Crystal record: Eu2Cd2SiP (Pmmn)

The starting structure is that of ErPdSi (Pmmn), with Er replaced by Eu, the Si on one of its sites replaced by P, and Pd replaced by Cd.

Method
VASP relaxed the atoms and the lattice in PBE+U, with PBE PAW potentials (Si, P, Cd, Eu), a 520 eV cutoff, Gaussian smearing of 0.1 eV, U = 6 eV on Eu f and 6×2×3 k-points along the computed cell's own vectors. The spins are collinear and spin–orbit coupling is left out, so no moment has an orbital part. An atom's moment is the part within a sphere round it, so the atoms' moments needn't add up to the cell's. In a test, a search of spin orders like the one below ended with antiparallel spins for three in four known antiferromagnets, and with parallel ones for seven in eight ferromagnets.

Computing times, on virtual CPUs of a shared Intel Xeon server
Method | k-points | Work | Runs | Total CPU time
PBE+U (VASP) | 6×2×3 | 1 cell of 24 atoms, relaxed | 6 | 82 h
A total includes any relaxation, mostly from another method's geometry, and further runs for band edges, spin states, other properties or references, whose cells and meshes can differ.

The atoms moved far, or the cell changed much in shape, as it relaxed. So its bonds may not be those of the starting structure. The PBE+U formation energy is against the pure elements, each relaxed by the same method, and has no fitted corrections. In a test on known compounds, such values lay typically 0.05 eV per atom from measured enthalpies, and over 0.18 in one case of ten. It doesn't show whether the crystal is stable against other compounds.

Results
Property | Method and value
Net spin moment of the 24-atom cell | PBE+U gives 57.92 μB
Formation energy | PBE+U gives −0.429 eV/atom
Volume | PBE+U gives 25.22 Å³ per atom

In PBE+U the state given has parallel spins, and no gap or one of under 0.1 eV. Its spins started with sizes of 7 μB on Eu. The crystal was first relaxed from a start with parallel spins, and one other pattern of signs was then tried at that geometry. The first state is the one given. The other had antiparallel spins that cancel, and lay 12 meV per atom of Eu above it. An order that wasn't tried may lie lower. The relaxation kept the symmetry of the atoms and their starting spins. Any distortions of under 0.02 Å were then averaged out.

Structure
The crystal is orthorhombic (Pmmn). Its 24-atom cell in extended XYZ format, in Å:
24
Lattice="4.2572 0 0 0 14.7956 0 0 0 9.6084" pbc="T T T"
Si 0 8.654 1.547
Si 2.129 13.54 8.062
Si 0 6.142 1.547
Si 2.129 1.256 8.062
P 0 2.103 3.813
P 2.129 5.295 5.795
P 0 12.693 3.813
P 2.129 9.501 5.795
Cd 2.129 8.818 9.419
Cd 0 13.375 0.189
Cd 2.129 5.977 9.419
Cd 0 1.421 0.189
Cd 2.129 2.529 5.458
Cd 0 4.869 4.151
Cd 2.129 12.267 5.458
Cd 0 9.927 4.151
Eu 0 0 6.135
Eu 2.129 7.398 3.473
Eu 0 7.398 6.868
Eu 2.129 0 2.74
Eu 0 3.857 7.715
Eu 2.129 3.541 1.894
Eu 0 10.939 7.715
Eu 2.129 11.255 1.894

Spin moments in μB, in the same order of atoms:
PBE+U: −0.02 −0.02 −0.02 −0.02 −0.03 −0.03 −0.03 −0.03 0.02 0.02 0.02 0.02 0.00 0.00 0.00 0.00 6.73 6.73 6.76 6.76 6.78 6.78 6.78 6.78